Relaxed structures: Co8Li3ZnGe4

In Co8Li3ZnGe4, every Co atom was replaced by Fe, Ni, Rh or Ir. Each began in the structure of Co8Li3ZnGe4, and the atoms and the lattice relaxed within its symmetry.

Co8Li3ZnGe4 (I4/mmm), relaxed in PBEsol (our DFT code):
{"group": "I4/mmm", "cell": {"a": 5.672, "c": 11.023}, "sites": [["Co", "16m", 0.2455, 0.2455, 0.3699], ["Ge", "4d", 0, 0.5, 0.25], ["Ge", "4e", 0, 0, 0.241], ["Li", "2a", 0, 0, 0], ["Li", "4c", 0, 0.5, 0], ["Zn", "2b", 0, 0, 0.5]]}

Co8Li3ZnGe4 (I4/mmm), relaxed in GAM (VASP):
{"group": "I4/mmm", "cell": {"a": 5.677, "c": 11.206}, "sites": [["Co", "16m", 0.2477, 0.2477, 0.3719], ["Ge", "4d", 0, 0.5, 0.25], ["Ge", "4e", 0, 0, 0.2485], ["Li", "2b", 0, 0, 0.5], ["Li", "4c", 0, 0.5, 0], ["Zn", "2a", 0, 0, 0]]}

Co8Li3ZnGe4 (I4/mmm), relaxed in HSE06 (our DFT code):
{"group": "I4/mmm", "cell": {"a": 5.646, "c": 11.155}, "sites": [["Co", "16m", 0.246, 0.246, 0.133], ["Ge", "4d", 0, 0.5, 0.25], ["Ge", "4e", 0, 0, 0.2587], ["Li", "2b", 0, 0, 0.5], ["Li", "4c", 0, 0.5, 0], ["Zn", "2a", 0, 0, 0]]}

Fe8Li3ZnGe4 (I4/mmm), spin-polarized, unstable to distortion according to a learned potential, relaxed in GAM (VASP) (doubtful):
{"group": "I4/mmm", "cell": {"a": 6.187, "c": 10.973}, "sites": [["Fe", "16m", 0.2466, 0.2466, 0.3723], ["Ge", "4d", 0, 0.5, 0.25], ["Ge", "4e", 0, 0, 0.2482], ["Li", "2b", 0, 0, 0.5], ["Li", "4c", 0, 0.5, 0], ["Zn", "2a", 0, 0, 0]]}

Fe8Li3ZnGe4 (I4/mmm), spin-polarized, unstable to distortion according to a learned potential, relaxed in r2SCAN (our DFT code) (doubtful):
{"group": "I4/mmm", "cell": {"a": 6.219, "c": 11.922}, "sites": [["Fe", "16m", 0.2022, 0.2022, 0.3494], ["Ge", "4d", 0, 0.5, 0.25], ["Ge", "4e", 0, 0, 0.198], ["Li", "2a", 0, 0, 0], ["Li", "4c", 0, 0.5, 0], ["Zn", "2b", 0, 0, 0.5]]}

Ni8Li3ZnGe4 (I4/mmm), relaxed in GAM (VASP) (doubtful: it relaxed to a cell whose proportions differ from the given one's by over 8%):
{"group": "I4/mmm", "cell": {"a": 5.764, "c": 11.475}, "sites": [["Ge", "4d", 0, 0.5, 0.25], ["Ge", "4e", 0, 0, 0.2511], ["Li", "2a", 0, 0, 0], ["Li", "4c", 0, 0.5, 0], ["Ni", "16m", 0.2484, 0.2484, 0.1302], ["Zn", "2b", 0, 0, 0.5]]}

Ni8Li3ZnGe4 (I4/mmm), relaxed in r2SCAN (our DFT code):
{"group": "I4/mmm", "cell": {"a": 5.912, "c": 10.743}, "sites": [["Ge", "4d", 0, 0.5, 0.25], ["Ge", "4e", 0, 0, 0.2637], ["Li", "2b", 0, 0, 0.5], ["Li", "4c", 0, 0.5, 0], ["Ni", "16m", 0.242, 0.242, 0.1322], ["Zn", "2a", 0, 0, 0]]}

Ni8Li3ZnGe4 (I4/mmm), relaxed in HSE06 (our DFT code):
{"group": "I4/mmm", "cell": {"a": 5.923, "c": 10.751}, "sites": [["Ge", "4d", 0, 0.5, 0.25], ["Ge", "4e", 0, 0, 0.2392], ["Li", "2a", 0, 0, 0], ["Li", "4c", 0, 0.5, 0], ["Ni", "16m", 0.2446, 0.2446, 0.3663], ["Zn", "2b", 0, 0, 0.5]]}

Rh8Li3ZnGe4 (I4/mmm), relaxed in GAM (VASP):
{"group": "I4/mmm", "cell": {"a": 5.99, "c": 11.947}, "sites": [["Ge", "4d", 0, 0.5, 0.25], ["Ge", "4e", 0, 0, 0.249], ["Li", "2b", 0, 0, 0.5], ["Li", "4c", 0, 0.5, 0], ["Rh", "16m", 0.249, 0.249, 0.371], ["Zn", "2a", 0, 0, 0]]}

Rh8Li3ZnGe4 (I4/mmm), relaxed in r2SCAN (our DFT code):
{"group": "I4/mmm", "cell": {"a": 5.972, "c": 11.748}, "sites": [["Ge", "4d", 0, 0.5, 0.25], ["Ge", "4e", 0, 0, 0.2564], ["Li", "2b", 0, 0, 0.5], ["Li", "4c", 0, 0.5, 0], ["Rh", "16m", 0.2476, 0.2476, 0.1296], ["Zn", "2a", 0, 0, 0]]}

Rh8Li3ZnGe4 (I4/mmm), relaxed in HSE06 (our DFT code):
{"group": "I4/mmm", "cell": {"a": 5.948, "c": 11.753}, "sites": [["Ge", "4d", 0, 0.5, 0.25], ["Ge", "4e", 0, 0, 0.2558], ["Li", "2b", 0, 0, 0.5], ["Li", "4c", 0, 0.5, 0], ["Rh", "16m", 0.2482, 0.2482, 0.1305], ["Zn", "2a", 0, 0, 0]]}

Ir8Li3ZnGe4 (I4/mmm), relaxed in GAM (VASP):
{"group": "I4/mmm", "cell": {"a": 5.996, "c": 11.833}, "sites": [["Ge", "4d", 0, 0.5, 0.25], ["Ge", "4e", 0, 0, 0.2485], ["Ir", "16m", 0.2481, 0.2481, 0.3733], ["Li", "2b", 0, 0, 0.5], ["Li", "4c", 0, 0.5, 0], ["Zn", "2a", 0, 0, 0]]}

Ir8Li3ZnGe4 (I4/mmm), relaxed in HSE06 (our DFT code):
{"group": "I4/mmm", "cell": {"a": 5.977, "c": 11.7}, "sites": [["Ge", "4d", 0, 0.5, 0.25], ["Ge", "4e", 0, 0, 0.254], ["Ir", "16m", 0.2497, 0.2497, 0.1277], ["Li", "2b", 0, 0, 0.5], ["Li", "4c", 0, 0.5, 0], ["Zn", "2a", 0, 0, 0]]}

Ir8Li3ZnGe4 (I4/mmm), held on the lattice of Co8Li3ZnGe4, relaxed in PBEsol (our DFT code):
{"group": "I4/mmm", "cell": {"a": 5.672, "c": 11.023}, "sites": [["Ge", "4d", 0, 0.5, 0.25], ["Ge", "4e", 0, 0, 0.251], ["Ir", "16m", 0.2468, 0.2468, 0.1224], ["Li", "2a", 0, 0, 0], ["Li", "4c", 0, 0.5, 0], ["Zn", "2b", 0, 0, 0.5]]}

Ir8Li3ZnGe4 (I4/mmm), held on the lattice of Co8Li3ZnGe4, relaxed in GAM (VASP):
{"group": "I4/mmm", "cell": {"a": 5.676, "c": 11.205}, "sites": [["Ge", "4d", 0, 0.5, 0.25], ["Ge", "4e", 0, 0, 0.2464], ["Ir", "16m", 0.2459, 0.2459, 0.3776], ["Li", "2b", 0, 0, 0.5], ["Li", "4c", 0, 0.5, 0], ["Zn", "2a", 0, 0, 0]]}

Ir8Li3ZnGe4 (I4/mmm), held on the lattice of Co8Li3ZnGe4, relaxed in r2SCAN (our DFT code):
{"group": "I4/mmm", "cell": {"a": 5.684, "c": 11.077}, "sites": [["Ge", "4d", 0, 0.5, 0.25], ["Ge", "4e", 0, 0, 0.2494], ["Ir", "16m", 0.2472, 0.2472, 0.3772], ["Li", "2b", 0, 0, 0.5], ["Li", "4c", 0, 0.5, 0], ["Zn", "2a", 0, 0, 0]]}

Ir8Li3ZnGe4 (I4/mmm), held on the lattice of Co8Li3ZnGe4, relaxed in HSE06 (our DFT code):
{"group": "I4/mmm", "cell": {"a": 5.646, "c": 11.155}, "sites": [["Ge", "4d", 0, 0.5, 0.25], ["Ge", "4e", 0, 0, 0.2491], ["Ir", "16m", 0.247, 0.247, 0.3768], ["Li", "2b", 0, 0, 0.5], ["Li", "4c", 0, 0.5, 0], ["Zn", "2a", 0, 0, 0]]}
